Relaxed structures: Tl2MnSnTe4

In Tl2MnSnTe4, every Mn atom was replaced by Fe, Co or Ni. Each began in the structure of Tl2MnSnTe4, and the atoms and the lattice relaxed within its symmetry.

Tl2MnSnTe4 (I-42m), spin-polarized, relaxed in PBEsol (VASP):
{"group": "I-42m", "cell": {"a": 8.392, "c": 6.895}, "sites": [["Mn", "2a", 0, 0, 0], ["Sn", "2b", 0, 0, 0.5], ["Te", "8i", 0.1812, 0.1812, 0.2414], ["Tl", "4c", 0, 0.5, 0]]}

Tl2FeSnTe4 (I-42m), spin-polarized, relaxed in PBEsol (VASP):
{"group": "I-42m", "cell": {"a": 8.279, "c": 7.033}, "sites": [["Fe", "2a", 0, 0, 0], ["Sn", "2b", 0, 0, 0.5], ["Te", "8i", 0.1756, 0.1756, 0.222], ["Tl", "4c", 0, 0.5, 0]]}

Tl2CoSnTe4 (I-42m), spin-polarized, relaxed in PBEsol (VASP):
{"group": "I-42m", "cell": {"a": 8.323, "c": 6.805}, "sites": [["Co", "2a", 0, 0, 0], ["Sn", "2b", 0, 0, 0.5], ["Te", "8i", 0.1754, 0.1754, 0.2202], ["Tl", "4c", 0, 0.5, 0]]}

Tl2NiSnTe4 (I-42m), spin-polarized, relaxed in r2SCAN (VASP):
{"group": "I-42m", "cell": {"a": 8.507, "c": 7.175}, "sites": [["Ni", "2a", 0, 0, 0], ["Sn", "2b", 0, 0, 0.5], ["Te", "8i", 0.1656, 0.1656, 0.2312], ["Tl", "4c", 0, 0.5, 0]]}

Tl2NiSnTe4 (I-42m), spin-polarized, relaxed in PBEsol (VASP) (doubtful: it relaxed to a cell whose proportions differ from the given one's by over 8%):
{"group": "I-42m", "cell": {"a": 8.396, "c": 6.45}, "sites": [["Ni", "2a", 0, 0, 0], ["Sn", "2b", 0, 0, 0.5], ["Te", "8i", 0.1798, 0.1798, 0.2097], ["Tl", "4c", 0, 0.5, 0]]}
